Relaxed structures: TiCu2Al4

In TiCu2Al4, one Ti atom in 4 was replaced by Sc, Zr or Mo. All runs used one cell of 28 atoms, in which the atoms and the lattice relaxed.

TiCu2Al4 (R3m), relaxed in HSE06:
{"group": "R3m", "cell": {"a": 2.842, "c": 45.333}, "sites": [["Al", "3a", 0, 0, 0.0051], ["Al", "3a", 0, 0, 0.1377], ["Al", "3a", 0, 0, 0.5714], ["Al", "3a", 0, 0, 0.8542], ["Cu", "3a", 0, 0, 0.4275], ["Cu", "3a", 0, 0, 0.7167], ["Ti", "3a", 0, 0, 0.2875]]}

TiCu2Al4 (R3m), relaxed in HISS:
{"group": "R3m", "cell": {"a": 2.839, "c": 45.154}, "sites": [["Al", "3a", 0, 0, 0.1458], ["Al", "3a", 0, 0, 0.4285], ["Al", "3a", 0, 0, 0.8621], ["Al", "3a", 0, 0, 0.9952], ["Cu", "3a", 0, 0, 0.2834], ["Cu", "3a", 0, 0, 0.5724], ["Ti", "3a", 0, 0, 0.7126]]}

Sc substituting for Ti in TiCu2Al4 (R3m), 1 in 4, relaxed in r2SCAN:
{"group": "R3m", "cell": {"a": 5.666, "c": 45.392}, "sites": [["Al", "3a", 0, 0, 0.1469], ["Al", "3a", 0, 0, 0.4293], ["Al", "3a", 0, 0, 0.863], ["Al", "3a", 0, 0, 0.9944], ["Al", "9b", 0.0009, 0.5004, 0.1467], ["Al", "9b", 0.0078, 0.5039, 0.9924], ["Al", "9b", 0.1667, 0.3335, 0.1965], ["Al", "9b", 0.169, 0.338, 0.7636], ["Cu", "3a", 0, 0, 0.2818], ["Cu", "3a", 0, 0, 0.5732], ["Cu", "9b", 0.0002, 0.5001, 0.5725], ["Cu", "9b", 0.1701, 0.3402, 0.6157], ["Sc", "3a", 0, 0, 0.7116], ["Ti", "9b", 0.0004, 0.5002, 0.7124]]}

Sc substituting for Ti in TiCu2Al4 (R3m), 1 in 4, relaxed in PBEsol:
{"group": "R3m", "cell": {"a": 5.656, "c": 45.29}, "sites": [["Al", "3a", 0, 0, 0.1469], ["Al", "3a", 0, 0, 0.4288], ["Al", "3a", 0, 0, 0.8634], ["Al", "3a", 0, 0, 0.9943], ["Al", "9b", 0.001, 0.5005, 0.1467], ["Al", "9b", 0.0071, 0.5035, 0.9923], ["Al", "9b", 0.1668, 0.3336, 0.1969], ["Al", "9b", 0.1689, 0.3378, 0.7632], ["Cu", "3a", 0, 0, 0.2819], ["Cu", "3a", 0, 0, 0.5736], ["Cu", "9b", 0.0002, 0.5001, 0.5729], ["Cu", "9b", 0.1701, 0.3401, 0.6158], ["Sc", "3a", 0, 0, 0.7114], ["Ti", "9b", 0.0005, 0.5003, 0.7121]]}

Sc substituting for Ti in TiCu2Al4 (R3m), 1 in 4, relaxed in HSE06:
{"group": "R3m", "cell": {"a": 5.726, "c": 45.5}, "sites": [["Al", "3a", 0, 0, 0.1465], ["Al", "3a", 0, 0, 0.4288], ["Al", "3a", 0, 0, 0.8624], ["Al", "3a", 0, 0, 0.9958], ["Al", "9b", 0.0002, 0.5001, 0.8626], ["Al", "9b", 0.0008, 0.5004, 0.1463], ["Al", "9b", 0.0117, 0.5059, 0.9932], ["Al", "9b", 0.1697, 0.3394, 0.7631], ["Cu", "3a", 0, 0, 0.2822], ["Cu", "3a", 0, 0, 0.5731], ["Cu", "9b", 0.1667, 0.3334, 0.9056], ["Cu", "9b", 0.1708, 0.3416, 0.6163], ["Sc", "3a", 0, 0, 0.7115], ["Ti", "9b", 0.1674, 0.3349, 0.0461]]}

Sc substituting for Ti in TiCu2Al4 (R3m), 1 in 4, relaxed in HISS:
{"group": "R3m", "cell": {"a": 5.719, "c": 45.355}, "sites": [["Al", "3a", 0, 0, 0.1465], ["Al", "3a", 0, 0, 0.4287], ["Al", "3a", 0, 0, 0.8623], ["Al", "3a", 0, 0, 0.9961], ["Al", "9b", 0.0002, 0.5001, 0.8625], ["Al", "9b", 0.0006, 0.5003, 0.1461], ["Al", "9b", 0.0136, 0.5068, 0.9934], ["Al", "9b", 0.17, 0.3399, 0.7631], ["Cu", "3a", 0, 0, 0.2823], ["Cu", "3a", 0, 0, 0.573], ["Cu", "9b", 0.1667, 0.3334, 0.9054], ["Cu", "9b", 0.1712, 0.3424, 0.6164], ["Sc", "3a", 0, 0, 0.7113], ["Ti", "9b", 0.0005, 0.5002, 0.7129]]}

Zr substituting for Ti in TiCu2Al4 (R3m), 1 in 4, relaxed in r2SCAN:
{"group": "R3m", "cell": {"a": 5.671, "c": 45.388}, "sites": [["Al", "3a", 0, 0, 0.1471], ["Al", "3a", 0, 0, 0.4293], ["Al", "3a", 0, 0, 0.8629], ["Al", "3a", 0, 0, 0.9942], ["Al", "9b", 0.0009, 0.5005, 0.1468], ["Al", "9b", 0.0046, 0.5023, 0.9922], ["Al", "9b", 0.1669, 0.3339, 0.1964], ["Al", "9b", 0.1687, 0.3374, 0.764], ["Cu", "3a", 0, 0, 0.2818], ["Cu", "3a", 0, 0, 0.5731], ["Cu", "9b", 0.0004, 0.5002, 0.5725], ["Cu", "9b", 0.1701, 0.3402, 0.6155], ["Ti", "9b", 0.1673, 0.3346, 0.0457], ["Zr", "3a", 0, 0, 0.7121]]}

Zr substituting for Ti in TiCu2Al4 (R3m), 1 in 4, relaxed in PBEsol:
{"group": "R3m", "cell": {"a": 5.663, "c": 45.257}, "sites": [["Al", "3a", 0, 0, 0.147], ["Al", "3a", 0, 0, 0.4288], ["Al", "3a", 0, 0, 0.8633], ["Al", "3a", 0, 0, 0.9941], ["Al", "9b", 0.001, 0.5005, 0.1468], ["Al", "9b", 0.0042, 0.5021, 0.9922], ["Al", "9b", 0.167, 0.334, 0.1969], ["Al", "9b", 0.1687, 0.3375, 0.7636], ["Cu", "3a", 0, 0, 0.2819], ["Cu", "3a", 0, 0, 0.5734], ["Cu", "9b", 0.0004, 0.5002, 0.5728], ["Cu", "9b", 0.1702, 0.3404, 0.6156], ["Ti", "9b", 0.1673, 0.3346, 0.0454], ["Zr", "3a", 0, 0, 0.7119]]}

Zr substituting for Ti in TiCu2Al4 (R3m), 1 in 4, relaxed in HSE06:
{"group": "R3m", "cell": {"a": 5.727, "c": 45.526}, "sites": [["Al", "3a", 0, 0, 0.0046], ["Al", "3a", 0, 0, 0.1376], ["Al", "3a", 0, 0, 0.5713], ["Al", "3a", 0, 0, 0.8534], ["Al", "9b", 0.0003, 0.5002, 0.1375], ["Al", "9b", 0.0044, 0.5022, 0.5699], ["Al", "9b", 0.1669, 0.3339, 0.187], ["Al", "9b", 0.1698, 0.3395, 0.3401], ["Cu", "3a", 0, 0, 0.4273], ["Cu", "3a", 0, 0, 0.7176], ["Cu", "9b", 0.0064, 0.5032, 0.7172], ["Cu", "9b", 0.1667, 0.3334, 0.7612], ["Ti", "9b", 0.0019, 0.501, 0.2874], ["Zr", "3a", 0, 0, 0.2877]]}

Zr substituting for Ti in TiCu2Al4 (R3m), 1 in 4, relaxed in HISS:
{"group": "R3m", "cell": {"a": 5.722, "c": 45.354}, "sites": [["Al", "3a", 0, 0, 0.0042], ["Al", "3a", 0, 0, 0.1377], ["Al", "3a", 0, 0, 0.5714], ["Al", "3a", 0, 0, 0.8535], ["Al", "9b", 0.0003, 0.5001, 0.1376], ["Al", "9b", 0.0045, 0.5023, 0.57], ["Al", "9b", 0.1669, 0.3339, 0.1871], ["Al", "9b", 0.1702, 0.3404, 0.3399], ["Cu", "3a", 0, 0, 0.4274], ["Cu", "3a", 0, 0, 0.7175], ["Cu", "9b", 0.0004, 0.5002, 0.428], ["Cu", "9b", 0.0073, 0.5037, 0.7172], ["Ti", "9b", 0.1667, 0.3333, 0.6206], ["Zr", "3a", 0, 0, 0.2877]]}

Mo substituting for Ti in TiCu2Al4 (R3m), 1 in 4, relaxed in r2SCAN:
{"group": "R3m", "cell": {"a": 5.627, "c": 45.007}, "sites": [["Al", "3a", 0, 0, 0.1463], ["Al", "3a", 0, 0, 0.4294], ["Al", "3a", 0, 0, 0.8627], ["Al", "3a", 0, 0, 0.9935], ["Al", "9b", 0.0004, 0.5002, 0.8628], ["Al", "9b", 0.0008, 0.5004, 0.4286], ["Al", "9b", 0.1668, 0.3336, 0.4793], ["Al", "9b", 0.1685, 0.337, 0.3279], ["Cu", "3a", 0, 0, 0.2829], ["Cu", "3a", 0, 0, 0.5727], ["Cu", "9b", 0.0017, 0.5009, 0.573], ["Cu", "9b", 0.0043, 0.5021, 0.283], ["Mo", "3a", 0, 0, 0.7122], ["Ti", "9b", 0.1668, 0.3336, 0.0455]]}

Mo substituting for Ti in TiCu2Al4 (R3m), 1 in 4, relaxed in PBEsol:
{"group": "R3m", "cell": {"a": 5.622, "c": 44.882}, "sites": [["Al", "3a", 0, 0, 0.1463], ["Al", "3a", 0, 0, 0.429], ["Al", "3a", 0, 0, 0.8631], ["Al", "3a", 0, 0, 0.9934], ["Al", "9b", 0.0005, 0.5003, 0.8632], ["Al", "9b", 0.0009, 0.5005, 0.4282], ["Al", "9b", 0.1668, 0.3336, 0.4793], ["Al", "9b", 0.1685, 0.337, 0.3278], ["Cu", "3a", 0, 0, 0.283], ["Cu", "3a", 0, 0, 0.573], ["Cu", "9b", 0.0017, 0.5009, 0.5733], ["Cu", "9b", 0.0042, 0.5021, 0.283], ["Mo", "3a", 0, 0, 0.7119], ["Ti", "9b", 0.1668, 0.3335, 0.0452]]}

Mo substituting for Ti in TiCu2Al4 (R3m), 1 in 4, relaxed in HSE06:
{"group": "R3m", "cell": {"a": 5.674, "c": 45.162}, "sites": [["Al", "3a", 0, 0, 0.0057], ["Al", "3a", 0, 0, 0.1379], ["Al", "3a", 0, 0, 0.5709], ["Al", "3a", 0, 0, 0.8541], ["Al", "9b", 0.0005, 0.5002, 0.8545], ["Al", "9b", 0.0039, 0.5019, 0.0043], ["Al", "9b", 0.1667, 0.3333, 0.9053], ["Al", "9b", 0.1669, 0.3338, 0.4711], ["Cu", "3a", 0, 0, 0.4277], ["Cu", "3a", 0, 0, 0.7166], ["Cu", "9b", 0.1676, 0.3353, 0.7606], ["Cu", "9b", 0.1692, 0.3383, 0.0498], ["Mo", "3a", 0, 0, 0.2875], ["Ti", "9b", 0.0004, 0.5002, 0.2875]]}

Mo substituting for Ti in TiCu2Al4 (R3m), 1 in 4, relaxed in HISS:
{"group": "R3m", "cell": {"a": 5.659, "c": 45.078}, "sites": [["Al", "3a", 0, 0, 0.1458], ["Al", "3a", 0, 0, 0.429], ["Al", "3a", 0, 0, 0.8619], ["Al", "3a", 0, 0, 0.9945], ["Al", "9b", 0, 0.5, 0.428], ["Al", "9b", 0.0004, 0.5002, 0.862], ["Al", "9b", 0.167, 0.3339, 0.4788], ["Al", "9b", 0.1685, 0.337, 0.3293], ["Cu", "3a", 0, 0, 0.2835], ["Cu", "3a", 0, 0, 0.5722], ["Cu", "9b", 0.0016, 0.5008, 0.5726], ["Cu", "9b", 0.005, 0.5025, 0.2836], ["Mo", "3a", 0, 0, 0.7127], ["Ti", "9b", 0.1669, 0.3339, 0.0459]]}
